Relaxed structures: CdZnO2

The amount of Mg in CdZnO2 was varied, by putting it in place of one Zn atom in cells of 28 and 16 atoms. In each cell the atoms and the lattice relaxed.

Mg substituting for Zn in CdZnO2 (R3m), 14.3% Mg, relaxed in PBE (VASP):
{"group": "R3", "cell": {"a": 9.062, "c": 17.228}, "sites": [["Cd", "3a", 0, 0, 0.2881], ["Cd", "9b", 0.0471, 0.2372, 0.9555], ["Cd", "9b", 0.1429, 0.7149, 0.2886], ["Mg", "3a", 0, 0, 0.7866], ["O", "3a", 0, 0, 0.4175], ["O", "3a", 0, 0, 0.9001], ["O", "9b", 0.0473, 0.2383, 0.0846], ["O", "9b", 0.0481, 0.2382, 0.567], ["O", "9b", 0.1428, 0.7148, 0.9003], ["O", "9b", 0.1443, 0.7138, 0.4179], ["Zn", "9b", 0.0489, 0.2383, 0.4527], ["Zn", "9b", 0.1418, 0.7135, 0.786]]}

Mg substituting for Zn in CdZnO2 (R3m), 25% Mg, relaxed in PBE (VASP):
{"group": "R3m", "cell": {"a": 6.847, "c": 17.233}, "sites": [["Cd", "3a", 0, 0, 0.5027], ["Cd", "9b", 0.167, 0.3341, 0.8364], ["Mg", "3a", 0, 0, 0.0011], ["O", "3a", 0, 0, 0.1147], ["O", "3a", 0, 0, 0.6319], ["O", "9b", 0.0028, 0.5014, 0.6323], ["O", "9b", 0.1668, 0.3336, 0.4477], ["Zn", "9b", 0.0018, 0.5009, 0.0001]]}
